Tetragonal SrMnZnSb from first principles

This crystal was derived from SrMnZnP (P4/nmm) by replacing P by Sb.

Method
We optimised the atoms and lattice with plane-wave PBEsol in our DFT code, keeping the symmetry. For comparison we relaxed it with the hybrid HISS (our DFT code) and the machine-learned potential MACE-MPA-0.

Computing times, on virtual CPUs of a shared AMD EPYC server
Method | k-points | One run
PBEsol (our DFT code) | 11×11×4 | 1.9 min on 1 CPU
r2SCAN (GPAW) | 11×11×4 | not given
HISS (our DFT code) | 9×9×3 | 56 s on 16 CPUs
MACE-MPA-0 | n/a | under 1 s on 1 CPU
PBEsol+DMFT (w2dynamics) | 10×10×4 | not given
One run is the wall time to compute the 8-atom cell from scratch, at fixed geometry with those k-points, plus any analysis of its bands, orbitals and charges, which differs between methods. DMFT's k-points and times are for primitive cells, which can have fewer atoms, and one run covers its bands and all the iterations of its loop.

The formation energy's elemental references include antiferromagnetic fcc Mn. HISS tends to make a metal's bands too wide and its moments too large, so a GGA is often nearer to measurement. HISS is a doubly range-separated hybrid on PBE, with exact exchange only at middle range. Bulk SrMnZnSb was computed with parallel spins. At its relaxed geometry under PBEsol, the lower of two antiparallel starts ends about 30 meV per magnetic atom lower, so the moment, gap and stability given are not the ground state's.

Structure
The crystal is tetragonal (P4/nmm). Its primitive cell in JSON:
{"lattice_angstrom": [[3.9372, 0.0, 0.0], [0.0, 3.9372, 0.0], [0.0, 0.0, 12.1361]], "species": ["Sb", "Sb", "Mn", "Mn", "Zn", "Zn", "Sr", "Sr"], "fractional": [[0.5, 0.0, 0.8635], [0.0, 0.5, 0.1365], [0.0, 0.0, 0.0], [0.5, 0.5, 0.0], [0.0, 0.0, 0.5], [0.5, 0.5, 0.5], [0.5, 0.0, 0.272], [0.0, 0.5, 0.728]]}

Properties
Formation energy (eV/atom): PBEsol gives −0.155, MACE-MPA-0 gives −0.189
Spin moment per atom (μB): PBEsol gives 0.52, HISS gives 1.07
Volume per atom (Å³): PBEsol gives 23.52, MACE-MPA-0 gives 25.63
Bulk modulus (GPa): PBEsol gives 47

It has no band gap in PBEsol. It has none in HISS either. OFR2 in the program VASP has no result, as it failed a test of convergence. The hybrid HSE06 in our DFT code has no result, as it relaxes the crystal to another structure. Dynamical mean-field theory (PBEsol+DMFT in w2dynamics; U = 6 eV and J = 0.76 eV on Mn d; a static U of 2 eV on Sb p) describes the paramagnet at 600 K. Such results depend on U and J, and some true Mott insulators stay metals. The paramagnet is a bad metal, in which d electrons of Mn scatter too strongly to form quasiparticles, so it has no mass enhancement. It has unscreened d moments of up to 3.1 μB.

Stability
At 0 K, PBEsol finds no imaginary vibration at the zone centre, though MACE-MPA-0 finds almost no stiffness against one strain.